Relaxed structures: PtTe

Sheets with different numbers of (0001) layers were taken from layered PtTe, stacked as in the bulk. Each sheet stands free in vacuum, and its atoms and in-plane lattice relaxed.

A sheet of PtTe (R-3m), 1 layer, relaxed in PBE+D3(BJ) (VASP):
4
Lattice="3.9287 0 0 -1.9643 3.4023 0 0 0 16.9584" pbc="T T F"
Te 0 0 6.447
Pt 1.964 1.134 7.729
Pt 0 2.268 9.229
Te 0 0 10.512

A sheet of PtTe (R-3m), 2 layers, relaxed in PBE+D3(BJ) (VASP):
8
Lattice="3.959 0 0 -1.9795 3.4286 0 0 0 23.7478" pbc="T T F"
Te 0 0 6.609
Pt 1.979 1.143 7.859
Pt 0 2.286 9.327
Te 0 0 10.59
Te 1.979 1.143 13.158
Pt 0 2.286 14.421
Pt 0 0 15.888
Te 1.979 1.143 17.139
